Y2HfTiO7 (Cm)

This crystal was derived from Y2Hf2O7 (C2/m) by replacing 50% of the Hf by Ti in an ordered pattern.

How was it computed?
The geometry is from PBEsol (VASP, 520 eV cutoff) under symmetry constraints. Single-point runs followed with the hybrid HSE06 (VASP). Values from the machine-learned potential MACE-MPA-0 follow a separate relaxation.

Computing times, on virtual CPUs of a shared server
Method | k-points | One run
PBEsol (VASP) | 5×5×5 | 5.2 min on 1 CPU
r2SCAN (VASP) | 5×5×5 | 8.4 min on 2 CPUs
HSE06 (VASP) | 3×3×3 | 8.1 min on 8 CPUs
MACE-MPA-0 | n/a | under 1 s on 1 CPU
One run is the wall time to compute the 11-atom cell from scratch, at fixed geometry with those k-points, plus any analysis of its bands, orbitals and charges, which differs between methods.

The HSE06 k-mesh misses a band edge, which was reached by a step of 0.14 eV along the PBEsol bands.

Where are the atoms?
The crystal is monoclinic (Cm). Its primitive cell in POSCAR format:
Y2HfTiO7
1.0
3.3722 -4.6985 -0.002
3.3722 4.6985 -0.002
-0.9615 0 5.2944
O Y Ti Hf
7 2 1 1
Direct
0.6074 0.934 0.7909
0.934 0.6074 0.7909
0.5631 0.5631 0.2889
0.9864 0.9864 0.4921
0.4317 0.4317 0.7415
0.0615 0.4073 0.1977
0.4073 0.0615 0.1977
0.3106 0.6909 0.9985
0.6909 0.3106 0.9985
0.75 0.75 0.6018
0.257 0.257 0.4014

What is known of its stability?
At 0 K, PBEsol finds no imaginary vibration at the zone centre.

What does the calculation predict?
Property | Method and value
Band gap (eV) | PBEsol gives 4.22, HSE06 gives 6.00
Formation energy (eV/atom) | PBEsol gives −3.516, MACE-MPA-0 gives −3.585
Volume per atom (Å³) | PBEsol gives 15.25, MACE-MPA-0 gives 15.94
Mean static permittivity | PBEsol gives 11.5
Bulk modulus (GPa) | MACE-MPA-0 gives 114

In PBEsol the gap is indirect; the valence edge is mainly O p; the conduction edge is mainly Ti d.